Crystal record: TiNbNi2Cu2 (P-3m1)

This crystal was derived from TiNbNi2Zn2 (P-3m1) by replacing Zn by Cu.

How was it computed?
We optimised the atoms and lattice with plane-wave r2SCAN in VASP, keeping the symmetry. We then ran RPA@r2SCAN (VASP) on the result. For comparison we relaxed it with the machine-learned potential PET-OMat-S.

Computing times, on virtual CPUs of a shared Intel Xeon server
Method | k-points | One run
r2SCAN (VASP) | 11×11×8 | not given
r2SCAN (GPAW) | 11×11×8 | 2.4 min on 8 CPUs
v2-sregTM (VASP) | 11×11×8 | not given
RPA@r2SCAN (VASP) | n/a | not given
PET-OMat-S | n/a | under 1 s on 1 CPU
One run is the wall time to compute the 6-atom cell from scratch, at fixed geometry with those k-points, plus any analysis of its bands, orbitals and charges, which differs between methods. The RPA's time for a cell covers about twenty starts of its program, on the primitive cell and several k-meshes, which count as one run.

The properties listed below are for a state with no moment on Ni. The RPA's numerical error is about 5 meV per atom in a crystal with a clear gap and 15 in one without, or at times three times that, so it doesn't resolve smaller differences. Its formation energies count from magnetic elements whose own energies can be 0.1 to 0.2 eV per atom off. The density of states is a broadened average over interpolated bands, and can be 20% or more from the value at the Fermi level itself.

Where are the atoms?
data_TiNbNi2Cu2
_symmetry_space_group_name_H-M 'P-3m1'
_symmetry_Int_Tables_number 164
_cell_length_a 4.165
_cell_length_b 4.165
_cell_length_c 5.149
_cell_angle_alpha 90
_cell_angle_beta 90
_cell_angle_gamma 120
loop_
_atom_site_label
_atom_site_fract_x
_atom_site_fract_y
_atom_site_fract_z
Ti1 0 0 0
Ni1 0.3333 0.6667 0.2644
Cu1 0.6667 0.3333 0.2298
Nb1 0 0 0.5

What does the calculation predict?
Formation energy (eV/atom): r2SCAN gives −0.120, RPA@r2SCAN gives −0.109, PET-OMat-S gives −0.156
Volume per atom (Å³): r2SCAN gives 12.89, PET-OMat-S gives 13.14
Bulk modulus (GPa): PET-OMat-S gives 163
Density of states at E_F (states/eV per atom): r2SCAN gives 0.94

It has no band gap in r2SCAN.

What is known of its stability?
At 0 K, PET-OMat-S finds no imaginary vibration in a supercell of 48 atoms.